Relaxed structures: Ir3Ni3Cd8

Biaxial strain was applied to Ir3Ni3Cd8 in the (010) plane. Positive strain is tensile. Indices refer to the conventional cell of the ordered crystal (C2/m). The atoms and the rest of the lattice relaxed, so that the only stress is the imposed one.

Ir3Ni3Cd8 (C2/m), +0.8% biaxial strain in the (010) plane, relaxed in PBE (VASP):
{"group": "C2/m", "cell": {"a": 9.536, "b": 4.302, "c": 12.901, "beta": 108.51}, "sites": [["Cd", "4i", 0.138, 0.5, 0.1413], ["Cd", "4i", 0.1488, 0, 0.6377], ["Cd", "4i", 0.1749, 0, 0.4129], ["Cd", "4i", 0.193, 0.5, 0.9179], ["Ir", "2d", 0, 0.5, 0.5], ["Ir", "4i", 0.0273, 0, 0.8073], ["Ni", "2a", 0, 0, 0], ["Ni", "4i", 0.0089, 0.5, 0.3028]]}

Ir3Ni3Cd8 (C2/m), +1.6% biaxial strain in the (010) plane, relaxed in PBE (VASP):
{"group": "C2/m", "cell": {"a": 9.612, "b": 4.264, "c": 13.004, "beta": 108.51}, "sites": [["Cd", "4i", 0.1393, 0.5, 0.1423], ["Cd", "4i", 0.1481, 0, 0.6383], ["Cd", "4i", 0.1746, 0, 0.414], ["Cd", "4i", 0.191, 0.5, 0.9187], ["Ir", "2d", 0, 0.5, 0.5], ["Ir", "4i", 0.0263, 0, 0.8067], ["Ni", "2a", 0, 0, 0], ["Ni", "4i", 0.01, 0.5, 0.3032]]}

Ir3Ni3Cd8 (C2/m), +2.4% biaxial strain in the (010) plane, relaxed in PBE (VASP):
{"group": "C2/m", "cell": {"a": 9.687, "b": 4.226, "c": 13.106, "beta": 108.51}, "sites": [["Cd", "4i", 0.1408, 0.5, 0.1432], ["Cd", "4i", 0.1475, 0, 0.6389], ["Cd", "4i", 0.1743, 0, 0.4152], ["Cd", "4i", 0.1887, 0.5, 0.9196], ["Ir", "2d", 0, 0.5, 0.5], ["Ir", "4i", 0.0252, 0, 0.806], ["Ni", "2a", 0, 0, 0], ["Ni", "4i", 0.0113, 0.5, 0.3037]]}

Ir3Ni3Cd8 (C2/m), +2.4% biaxial strain in the (010) plane, other dimensions held, relaxed in PBE (VASP):
{"group": "C2/m", "cell": {"a": 9.687, "b": 4.341, "c": 13.106, "beta": 108.51}, "sites": [["Cd", "4i", 0.139, 0.5, 0.1441], ["Cd", "4i", 0.1415, 0, 0.635], ["Cd", "4i", 0.1778, 0, 0.4105], ["Cd", "4i", 0.1915, 0.5, 0.9179], ["Ir", "2d", 0, 0.5, 0.5], ["Ir", "4i", 0.0281, 0, 0.8075], ["Ni", "2a", 0, 0, 0], ["Ni", "4i", 0.0076, 0.5, 0.3023]]}
